Computed properties of Ca2Nb2O7 (Cmc21)

Ca2Nb2O7 was modelled from Sr2Nb2O7 (Cmc21) by replacing Sr by Ca.

Method
We optimised the atoms and lattice with plane-wave PBEsol in VASP, keeping the symmetry. We then ran the hybrid HSE06@PBE (GPAW) on the result. For comparison we relaxed it with the machine-learned potential SevenNet-l3i5.

Computing times, on virtual CPUs of a shared server
Method | k-points | One run
PBEsol (VASP) | 5×4×5 | not given
SCAN (VASP) | 5×4×5 | not given
HSE06@PBE (GPAW) | 3×2×3 | 19 min on 8 CPUs
SevenNet-l3i5 | n/a | 1.5 s on 1 CPU
One run is the wall time to compute the 22-atom cell from scratch, at fixed geometry with those k-points, plus any analysis of its bands, orbitals and charges, which differs between methods.

A machine-learned potential finds that this structure, once disturbed, distorts and gains at least 5 meV per atom. The HSE06@PBE k-mesh misses a band edge, which was reached by a step of 0.20 eV along the PBEsol bands.

Structure
{"space_group": "Cmc21 (No. 36)", "abc_angstrom": [3.872, 26.311, 5.556], "angles": [90, 90, 90], "sites": [["O", "4a", 0, 0.4552, 0.0637], ["O", "4a", 0, 0.0889, 0.8498], ["O", "4a", 0, 0.2001, 0.7303], ["O", "4a", 0, 0.2167, 0.2179], ["O", "4a", 0, 0.0137, 0.2427], ["O", "4a", 0, 0.1153, 0.3436], ["O", "4a", 0, 0.6482, 0.0378], ["Ca", "4a", 0, 0.7141, 0.463], ["Ca", "4a", 0, 0.5513, 0.0136], ["Nb", "4a", 0, 0.1608, 0.004], ["Nb", "4a", 0, 0.0576, 0.5235]]}

Properties
Method | Band gap (eV) | Formation energy (eV/atom) | Volume per atom (Å³) | Bulk modulus (GPa)
PBEsol | 2.93 | −3.036 | 12.87 | n/a
HSE06@PBE | 4.89 | n/a | n/a | n/a
SevenNet-l3i5 | n/a | −2.833 | 13.57 | 100

In PBEsol the gap is indirect; the valence edge is mainly O p; the conduction edge is mainly Nb d.

Stability
At 0 K, SevenNet-l3i5 finds it unstable, with imaginary vibration in a supercell of 44 atoms (down to 93i cm⁻¹).